Relaxed structures: ScPd

In ScPd, a fraction x of the Sc atoms was replaced by Li. Every composition used one cell of 8 atoms with 4 of these sites, and the atoms and the lattice relaxed.

ScPd (Pm-3m), relaxed in LDA (ABINIT):
{"group": "Pm-3m", "cell": {"a": 3.228}, "sites": [["Pd", "1a", 0, 0, 0], ["Sc", "1b", 0.5, 0.5, 0.5]]}

ScPd (Pm-3m), relaxed in WC (SIESTA):
{"group": "Pm-3m", "cell": {"a": 3.266}, "sites": [["Pd", "1a", 0, 0, 0], ["Sc", "1b", 0.5, 0.5, 0.5]]}

LiSc3Pd4 (Im-3m), relaxed in LDA (ABINIT):
{"group": "Im-3m", "cell": {"a": 6.333}, "sites": [["Li", "2a", 0, 0, 0], ["Pd", "8c", 0.25, 0.25, 0.25], ["Sc", "6b", 0, 0, 0.5]]}

LiScPd2 (P4/mmm), relaxed in PBEsol (VASP):
{"group": "P4/mmm", "cell": {"a": 4.128, "c": 3.551}, "sites": [["Li", "1d", 0.5, 0.5, 0.5], ["Pd", "2f", 0, 0.5, 0], ["Sc", "1b", 0, 0, 0.5]]}

LiScPd2 (P4/mmm), relaxed in LDA (ABINIT):
{"group": "P4/mmm", "cell": {"a": 4.07, "c": 3.512}, "sites": [["Li", "1d", 0.5, 0.5, 0.5], ["Pd", "2f", 0, 0.5, 0], ["Sc", "1b", 0, 0, 0.5]]}

LiScPd2 (P4/mmm), relaxed in WC (SIESTA):
{"group": "P4/mmm", "cell": {"a": 4.151, "c": 3.526}, "sites": [["Li", "1d", 0.5, 0.5, 0.5], ["Pd", "2f", 0, 0.5, 0], ["Sc", "1b", 0, 0, 0.5]]}

Li3ScPd4 (Im-3m), relaxed in LDA (ABINIT):
{"group": "Im-3m", "cell": {"a": 5.988}, "sites": [["Li", "6b", 0, 0, 0.5], ["Pd", "8c", 0.25, 0.25, 0.25], ["Sc", "2a", 0, 0, 0]]}

LiPd (Pm-3m), relaxed in PBEsol (VASP):
{"group": "Pm-3m", "cell": {"a": 2.94}, "sites": [["Li", "1b", 0.5, 0.5, 0.5], ["Pd", "1a", 0, 0, 0]]}

LiPd (Pm-3m), relaxed in LDA (ABINIT):
{"group": "Pm-3m", "cell": {"a": 2.893}, "sites": [["Li", "1b", 0.5, 0.5, 0.5], ["Pd", "1a", 0, 0, 0]]}

LiPd (Pm-3m), relaxed in WC (SIESTA):
{"group": "Pm-3m", "cell": {"a": 2.948}, "sites": [["Li", "1b", 0.5, 0.5, 0.5], ["Pd", "1a", 0, 0, 0]]}
